Relaxed structures: Ga3Al3P5Sb

One point defect at a time was put into Ga3Al3P5Sb: P vacancy (site 1 of 5); Ga vacancy (site 1 of 3); Al-on-Ga antisite (site 2 of 3). The perfect cell has 36 atoms. Its lattice was held, and the atoms relaxed.

A neutral P vacancy (site 1 of 5) in Ga3Al3P5Sb (P3m1), 36-atom cell, relaxed in r2SCAN:
{"group": "P31m", "cell": {"a": 6.808, "c": 19.467}, "sites": [["Al", "1a", 0, 0, 0.6692], ["Al", "2b", "1/3", "2/3", 0.671], ["Al", "3c", 0, 0.3103, 0.1459], ["Al", "3c", 0, 0.3357, 0.5064], ["Ga", "1a", 0, 0, 0.0084], ["Ga", "1a", 0, 0, 0.3488], ["Ga", "2b", "1/3", "2/3", 0.3424], ["Ga", "2b", "1/3", "2/3", 0.9944], ["Ga", "3c", 0, 0.3301, 0.8345], ["P", "1a", 0, 0, 0.469], ["P", "1a", 0, 0, 0.7921], ["P", "2b", "1/3", "2/3", 0.116], ["P", "2b", "1/3", "2/3", 0.4648], ["P", "2b", "1/3", "2/3", 0.7944], ["P", "3c", 0, 0.3288, 0.9577], ["P", "3c", 0, 0.3347, 0.6297], ["Sb", "3c", 0, 0.3265, 0.2845]]}

A neutral P vacancy (site 1 of 5) in Ga3Al3P5Sb (P3m1), 36-atom cell, relaxed in PBEsol:
{"group": "P31m", "cell": {"a": 6.792, "c": 19.419}, "sites": [["Al", "1a", 0, 0, 0.6695], ["Al", "2b", "1/3", "2/3", 0.6723], ["Al", "3c", 0, 0.2964, 0.1399], ["Al", "3c", 0, 0.3371, 0.5066], ["Ga", "1a", 0, 0, 0.0139], ["Ga", "1a", 0, 0, 0.35], ["Ga", "2b", "1/3", "2/3", 0.3409], ["Ga", "2b", "1/3", "2/3", 0.9959], ["Ga", "3c", 0, 0.329, 0.8361], ["P", "1a", 0, 0, 0.47], ["P", "1a", 0, 0, 0.7928], ["P", "2b", "1/3", "2/3", 0.1174], ["P", "2b", "1/3", "2/3", 0.4638], ["P", "2b", "1/3", "2/3", 0.7962], ["P", "3c", 0, 0.3267, 0.9596], ["P", "3c", 0, 0.3353, 0.6302], ["Sb", "3c", 0, 0.3229, 0.2809]]}

A neutral Ga vacancy (site 1 of 3) in Ga3Al3P5Sb (P3m1), 36-atom cell, relaxed in r2SCAN:
{"group": "P31m", "cell": {"a": 6.808, "c": 19.467}, "sites": [["Al", "1a", 0, 0, 0.6718], ["Al", "2b", "1/3", "2/3", 0.6714], ["Al", "3c", 0, 0.3245, 0.145], ["Al", "3c", 0, 0.333, 0.5097], ["Ga", "1a", 0, 0, 0.3494], ["Ga", "2b", "1/3", "2/3", 0.3502], ["Ga", "2b", "1/3", "2/3", 0.9898], ["Ga", "3c", 0, 0.3338, 0.8347], ["P", "1a", 0, 0, 0.1077], ["P", "1a", 0, 0, 0.4693], ["P", "1a", 0, 0, 0.7931], ["P", "2b", "1/3", "2/3", 0.1136], ["P", "2b", "1/3", "2/3", 0.4699], ["P", "2b", "1/3", "2/3", 0.7929], ["P", "3c", 0, 0.3278, 0.9548], ["P", "3c", 0, 0.3331, 0.6311], ["Sb", "3c", 0, 0.3342, 0.2864]]}

A neutral Ga vacancy (site 1 of 3) in Ga3Al3P5Sb (P3m1), 36-atom cell, relaxed in PBEsol:
{"group": "P31m", "cell": {"a": 6.792, "c": 19.419}, "sites": [["Al", "1a", 0, 0, 0.672], ["Al", "2b", "1/3", "2/3", 0.6726], ["Al", "3c", 0, 0.3217, 0.1434], ["Al", "3c", 0, 0.3338, 0.5099], ["Ga", "1a", 0, 0, 0.35], ["Ga", "2b", "1/3", "2/3", 0.3493], ["Ga", "2b", "1/3", "2/3", 0.9892], ["Ga", "3c", 0, 0.3326, 0.8362], ["P", "1a", 0, 0, 0.1009], ["P", "1a", 0, 0, 0.47], ["P", "1a", 0, 0, 0.7936], ["P", "2b", "1/3", "2/3", 0.1134], ["P", "2b", "1/3", "2/3", 0.4694], ["P", "2b", "1/3", "2/3", 0.7946], ["P", "3c", 0, 0.3189, 0.9568], ["P", "3c", 0, 0.3337, 0.6317], ["Sb", "3c", 0, 0.3323, 0.2849]]}

A neutral Al-on-Ga antisite (site 2 of 3) in Ga3Al3P5Sb (P3m1), 36-atom cell, relaxed in r2SCAN:
{"group": "P31m", "cell": {"a": 6.808, "c": 19.467}, "sites": [["Al", "1a", 0, 0, 0.3487], ["Al", "1a", 0, 0, 0.6689], ["Al", "2b", "1/3", "2/3", 0.6692], ["Al", "3c", 0, 0.3336, 0.1532], ["Al", "3c", 0, 0.3345, 0.5074], ["Ga", "1a", 0, 0, 0.9926], ["Ga", "2b", "1/3", "2/3", 0.3468], ["Ga", "2b", "1/3", "2/3", 0.9925], ["Ga", "3c", 0, 0.3333, 0.8311], ["P", "1a", 0, 0, 0.1148], ["P", "1a", 0, 0, 0.4696], ["P", "1a", 0, 0, 0.7913], ["P", "2b", "1/3", "2/3", 0.1148], ["P", "2b", "1/3", "2/3", 0.468], ["P", "2b", "1/3", "2/3", 0.7915], ["P", "3c", 0, 0.3333, 0.9531], ["P", "3c", 0, 0.3337, 0.6298], ["Sb", "3c", 0, 0.3326, 0.2895]]}

A neutral Al-on-Ga antisite (site 2 of 3) in Ga3Al3P5Sb (P3m1), 36-atom cell, relaxed in PBEsol:
{"group": "P31m", "cell": {"a": 6.792, "c": 19.419}, "sites": [["Al", "1a", 0, 0, 0.3493], ["Al", "1a", 0, 0, 0.6692], ["Al", "2b", "1/3", "2/3", 0.6696], ["Al", "3c", 0, 0.3335, 0.1524], ["Al", "3c", 0, 0.3348, 0.5079], ["Ga", "1a", 0, 0, 0.992], ["Ga", "2b", "1/3", "2/3", 0.3471], ["Ga", "2b", "1/3", "2/3", 0.9919], ["Ga", "3c", 0, 0.3332, 0.8311], ["P", "1a", 0, 0, 0.1144], ["P", "1a", 0, 0, 0.4703], ["P", "1a", 0, 0, 0.7917], ["P", "2b", "1/3", "2/3", 0.1143], ["P", "2b", "1/3", "2/3", 0.4681], ["P", "2b", "1/3", "2/3", 0.7919], ["P", "3c", 0, 0.3332, 0.9532], ["P", "3c", 0, 0.3338, 0.6302], ["Sb", "3c", 0, 0.3325, 0.289]]}
